Relaxed structures: SnGeSSe3

One point defect at a time was put into SnGeSSe3: Se vacancy (site 3 of 3); S-on-Sn antisite; Ge interstitial. The perfect cell has 24 atoms. Its lattice was held, and the atoms relaxed.

SnGeSSe3 (P3m1), relaxed in PBE+D3(BJ) (VASP):
{"group": "P3m1", "cell": {"a": 3.681, "c": 11.845}, "sites": [["Ge", "1a", 0, 0, 0.997], ["S", "1b", "1/3", "2/3", 0.6325], ["Se", "1b", "1/3", "2/3", 0.123], ["Se", "1c", "2/3", "1/3", 0.3686], ["Se", "1c", "2/3", "1/3", 0.8716], ["Sn", "1a", 0, 0, 0.5072]]}

A neutral Se vacancy (site 3 of 3) in SnGeSSe3 (P3m1), 24-atom cell, relaxed in PBE+D3(BJ) (VASP):
{"group": "P3m1", "cell": {"a": 7.363, "c": 11.845}, "sites": [["Ge", "1c", "2/3", "1/3", 0.9936], ["Ge", "3d", 0.1766, 0.3531, 0.0026], ["S", "1b", "1/3", "2/3", 0.6313], ["S", "3d", 0.3303, 0.1652, 0.6329], ["Se", "1a", 0, 0, 0.3676], ["Se", "1b", "1/3", "2/3", 0.1302], ["Se", "3d", 0.3321, 0.1661, 0.1209], ["Se", "3d", 0.501, 0.0019, 0.8679], ["Se", "3d", 0.5016, 0.0033, 0.3682], ["Sn", "1c", "2/3", "1/3", 0.5101], ["Sn", "3d", 0.1665, 0.3331, 0.5059]]}

A neutral S-on-Sn antisite in SnGeSSe3 (P3m1), 24-atom cell, relaxed in PBE+D3(BJ) (VASP):
{"group": "P3m1", "cell": {"a": 7.363, "c": 11.845}, "sites": [["Ge", "1b", "1/3", "2/3", 0.9975], ["Ge", "3d", 0.3346, 0.1673, 0.9979], ["S", "1a", 0, 0, 0.6302], ["S", "1b", "1/3", "2/3", 0.4904], ["S", "3d", 0.0108, 0.5054, 0.6288], ["Se", "1a", 0, 0, 0.1271], ["Se", "1c", "2/3", "1/3", 0.3689], ["Se", "1c", "2/3", "1/3", 0.8705], ["Se", "3d", 0.1656, 0.3312, 0.8728], ["Se", "3d", 0.1737, 0.3475, 0.3701], ["Se", "3d", 0.5004, 0.0009, 0.1238], ["Sn", "3d", 0.3395, 0.1697, 0.5117]]}

A neutral Ge interstitial in SnGeSSe3 (P3m1), 24-atom cell, relaxed in PBE+D3(BJ) (VASP):
{"group": "P3m1", "cell": {"a": 7.363, "c": 11.845}, "sites": [["Ge", "1b", "1/3", "2/3", 0.2298], ["Ge", "1b", "1/3", "2/3", 0.9719], ["Ge", "3d", 0.3216, 0.1608, 0.989], ["S", "1a", 0, 0, 0.6377], ["S", "3d", 0.5008, 0.0017, 0.6428], ["Se", "1a", 0, 0, 0.1212], ["Se", "1c", "2/3", "1/3", 0.3742], ["Se", "1c", "2/3", "1/3", 0.8716], ["Se", "3d", 0.164, 0.328, 0.3736], ["Se", "3d", 0.1642, 0.3284, 0.8609], ["Se", "3d", 0.5085, 0.0169, 0.1234], ["Sn", "1b", "1/3", "2/3", 0.5202], ["Sn", "3d", 0.3395, 0.1698, 0.5167]]}
